Relaxed structures: Pt5PdTe12

In Pt5PdTe12, one Te atom in 24 (site 1 of 4) was replaced by Cl or Se. All runs used one cell of 36 atoms, in which the atoms and the lattice relaxed.

Pt5PdTe12 (C2/m), relaxed in rVV10:
{"group": "C2/m", "cell": {"a": 7.069, "b": 12.234, "c": 11.638, "beta": 101.66}, "sites": [["Pd", "2a", 0, 0, 0], ["Pt", "2d", 0, 0.5, 0.5], ["Pt", "4g", 0, 0.3335, 0], ["Pt", "4h", 0, 0.1666, 0.5], ["Te", "4i", 0.1263, 0, 0.3766], ["Te", "4i", 0.207, 0.5, 0.1248], ["Te", "8j", 0.1249, 0.333, 0.3755], ["Te", "8j", 0.2094, 0.1677, 0.1253]]}

Pt5PdTe12 (C2/m), relaxed in HSE06+D3(BJ):
{"group": "C2/m", "cell": {"a": 6.83, "b": 11.828, "c": 10.969, "beta": 102.02}, "sites": [["Pd", "2a", 0, 0, 0], ["Pt", "2d", 0, 0.5, 0.5], ["Pt", "4g", 0, 0.3336, 0], ["Pt", "4h", 0, 0.1665, 0.5], ["Te", "4i", 0.125, 0, 0.3733], ["Te", "4i", 0.2093, 0.5, 0.1284], ["Te", "8j", 0.1232, 0.3328, 0.3719], ["Te", "8j", 0.2109, 0.168, 0.1293]]}

Cl substituting for Te (site 1 of 4) in Pt5PdTe12 (C2/m), 1 in 24, relaxed in r2SCAN+D3(BJ):
36
Lattice="-6.9032 0 0.0229 -3.4516 5.9764 0.0114 -2.2919 0 -22.5876" pbc="T T T"
Te -4.588 0 -21.197
Te -8.02 2.007 -21.193
Te -4.569 3.969 -21.204
Cl -2.204 0 -18.347
Te -5.774 2.007 -18.277
Te -9.226 3.97 -18.265
Pt -6.929 0 -16.916
Pt -3.495 2.019 -16.888
Pt -6.946 3.958 -16.876
Te -4.645 0 -15.591
Te -8.098 1.96 -15.517
Te -4.646 4.016 -15.528
Te -2.272 0 -12.746
Te -5.751 1.999 -12.652
Te -9.203 3.977 -12.641
Pd -4.602 0 -11.276
Pt -8.042 1.997 -11.269
Pt -4.59 3.98 -11.28
Te -6.923 0 -9.865
Te -3.43 1.995 -9.892
Te -6.881 3.981 -9.88
Te -4.587 0 -7.013
Te -8.051 1.985 -7.012
Te -4.599 3.991 -7.023
Pt -2.288 0 -5.634
Pt -5.741 1.991 -5.632
Pt -9.192 3.985 -5.621
Te -6.886 0 -4.244
Te -3.434 1.998 -4.249
Te -6.886 3.978 -4.237
Te -4.588 0 -1.396
Te -8.046 1.996 -1.383
Te -4.595 3.98 -1.395
Pd -6.89 0 0.016
Pt -3.438 1.992 -0.012
Pt -6.889 3.985 -0.001

Cl substituting for Te (site 1 of 4) in Pt5PdTe12 (C2/m), 1 in 24, relaxed in rVV10:
36
Lattice="-7.0525 0 0.0231 -3.5263 6.1036 0.0116 -2.3413 0 -22.7959" pbc="T T T"
Pd -9.389 0 -22.756
Te -4.693 0 -21.354
Te -4.676 4.055 -21.361
Te -8.202 2.049 -21.35
Cl -2.266 0 -18.56
Te -5.885 2.046 -18.482
Te -9.412 4.057 -18.471
Pt -7.055 0 -17.085
Pt -3.553 2.062 -17.068
Pt -7.079 4.042 -17.057
Te -4.712 0 -15.731
Te -8.26 1.999 -15.666
Te -4.734 4.105 -15.678
Te -2.325 0 -12.879
Te -5.874 2.041 -12.795
Te -9.4 4.063 -12.783
Pd -4.703 0 -11.382
Pt -8.213 2.042 -11.376
Pt -4.686 4.062 -11.388
Te -3.5 2.034 -9.966
Te -7.026 4.07 -9.955
Te -7.074 0 -9.942
Te -4.695 0 -7.093
Te -8.232 2.029 -7.092
Te -4.706 4.075 -7.104
Pt -2.346 0 -5.686
Pt -5.872 2.034 -5.68
Pt -9.398 4.07 -5.668
Te -7.044 0 -4.258
Te -3.515 2.04 -4.265
Te -7.041 4.063 -4.254
Te -4.698 0 -1.405
Te -8.228 2.038 -1.394
Te -4.702 4.065 -1.405
Pt -3.52 2.034 0.009
Pt -7.046 4.07 0.021

Cl substituting for Te (site 1 of 4) in Pt5PdTe12 (C2/m), 1 in 24, relaxed in HSE06+D3(BJ):
36
Lattice="-6.8249 0 0.0265 -3.4125 5.8946 0.0132 -2.2504 0 -21.472" pbc="T T T"
Pd -9.065 0 -21.432
Te -4.523 0 -20.077
Te -7.912 1.981 -20.076
Te -4.499 3.914 -20.09
Cl -2.171 0 -17.484
Te -5.691 1.986 -17.43
Te -9.103 3.909 -17.417
Pt -6.854 0 -16.098
Pt -3.434 1.976 -16.06
Pt -6.847 3.918 -16.047
Te -4.599 0 -14.769
Te -7.986 1.936 -14.69
Te -4.574 3.958 -14.703
Te -2.23 0 -12.201
Te -5.677 1.966 -12.081
Te -9.09 3.928 -12.068
Pd -4.538 0 -10.714
Pt -7.943 1.967 -10.71
Pt -4.531 3.927 -10.723
Te -6.848 0 -9.304
Te -3.379 1.965 -9.348
Te -6.792 3.929 -9.335
Te -4.528 0 -6.723
Te -7.956 1.956 -6.72
Te -4.543 3.939 -6.734
Pt -2.259 0 -5.359
Pt -5.672 1.963 -5.356
Pt -9.085 3.932 -5.343
Te -6.808 0 -3.978
Te -3.392 1.971 -3.988
Te -6.805 3.923 -3.974
Te -4.545 0 -1.371
Te -7.956 1.964 -1.355
Te -4.544 3.93 -1.368
Pt -3.4 1.964 0.001
Pt -6.812 3.931 0.014

Se substituting for Te (site 1 of 4) in Pt5PdTe12 (C2/m), 1 in 24, relaxed in r2SCAN+D3(BJ):
36
Lattice="-6.8957 0 0.0105 -3.4478 5.9736 0.0053 -2.3283 0 -22.4731" pbc="T T T"
Pd -2.33 0 -22.438
Pt -5.777 1.99 -22.435
Pt -9.225 3.984 -22.43
Te -4.631 0 -21.04
Te -8.069 2.001 -21.029
Te -4.621 3.973 -21.034
Te -5.771 1.996 -18.274
Te -9.219 3.978 -18.269
Se -2.316 0 -18.13
Pt -6.953 0 -16.885
Pt -3.449 1.958 -16.891
Pt -6.897 4.015 -16.885
Te -4.653 0 -15.525
Te -8.042 2.026 -15.508
Te -4.594 3.947 -15.513
Te -2.304 0 -12.653
Te -5.77 2.004 -12.644
Te -9.217 3.97 -12.639
Pd -4.61 0 -11.247
Pt -8.06 1.989 -11.242
Pt -4.612 3.985 -11.248
Te -6.916 0 -9.848
Te -3.454 2.008 -9.846
Te -6.902 3.966 -9.84
Te -4.606 0 -6.984
Te -8.059 1.995 -6.992
Te -4.611 3.979 -6.997
Pt -2.308 0 -5.607
Pt -5.756 1.99 -5.602
Pt -9.204 3.983 -5.597
Te -6.907 0 -4.219
Te -3.452 1.996 -4.213
Te -6.9 3.978 -4.208
Te -4.593 0 -1.354
Te -8.053 2.003 -1.355
Te -4.606 3.971 -1.36

Se substituting for Te (site 1 of 4) in Pt5PdTe12 (C2/m), 1 in 24, relaxed in rVV10:
36
Lattice="-7.0472 0 0.0127 -3.5236 6.0994 0.0064 -2.3727 0 -22.7533" pbc="T T T"
Pd -2.375 0 -22.721
Pt -5.898 2.032 -22.713
Pt -9.421 4.068 -22.707
Te -4.722 0 -21.286
Te -8.242 2.039 -21.276
Te -4.718 4.061 -21.282
Te -5.894 2.038 -18.511
Te -9.417 4.062 -18.505
Se -2.362 0 -18.37
Pt -7.099 0 -17.092
Pt -3.521 2.001 -17.098
Pt -7.044 4.098 -17.092
Te -4.748 0 -15.7
Te -8.215 2.066 -15.682
Te -4.692 4.033 -15.688
Te -2.353 0 -12.825
Te -5.893 2.045 -12.818
Te -9.417 4.055 -12.811
Pd -4.708 0 -11.387
Pt -8.234 2.031 -11.382
Pt -4.71 4.068 -11.389
Te -7.064 0 -9.956
Te -3.526 2.048 -9.955
Te -7.05 4.051 -9.949
Te -4.705 0 -7.085
Te -8.234 2.037 -7.092
Te -4.71 4.062 -7.098
Pt -2.356 0 -5.677
Pt -5.88 2.032 -5.67
Pt -9.403 4.067 -5.664
Te -7.057 0 -4.255
Te -3.525 2.037 -4.25
Te -7.049 4.062 -4.244
Te -4.695 0 -1.385
Te -8.232 2.045 -1.384
Te -4.708 4.054 -1.39

Se substituting for Te (site 1 of 4) in Pt5PdTe12 (C2/m), 1 in 24, relaxed in HSE06+D3(BJ):
36
Lattice="-6.8095 0 0.0094 -3.4047 5.8957 0.0047 -2.3013 0 -21.4309" pbc="T T T"
Pd -2.303 0 -21.403
Pt -5.707 1.963 -21.398
Pt -9.111 3.933 -21.394
Te -4.565 0 -20.015
Te -7.973 1.971 -20.003
Te -4.568 3.924 -20.008
Te -5.702 1.971 -17.468
Te -9.107 3.925 -17.463
Se -2.287 0 -17.336
Pt -6.873 0 -16.099
Pt -3.405 1.927 -16.105
Pt -6.809 3.969 -16.101
Te -4.601 0 -14.751
Te -7.941 2.006 -14.731
Te -4.536 3.89 -14.735
Te -2.282 0 -12.122
Te -5.699 1.977 -12.114
Te -9.104 3.918 -12.109
Pd -4.552 0 -10.725
Pt -7.962 1.96 -10.722
Pt -4.557 3.935 -10.727
Te -6.824 0 -9.341
Te -3.413 1.983 -9.332
Te -6.818 3.912 -9.328
Te -4.548 0 -6.712
Te -7.959 1.972 -6.722
Te -4.554 3.924 -6.727
Pt -2.28 0 -5.351
Pt -5.684 1.963 -5.343
Pt -9.089 3.932 -5.338
Te -6.824 0 -3.976
Te -3.408 1.97 -3.966
Te -6.813 3.926 -3.962
Te -7.952 1.978 -1.352
Te -4.547 3.917 -1.357
Te -4.543 0 -1.348
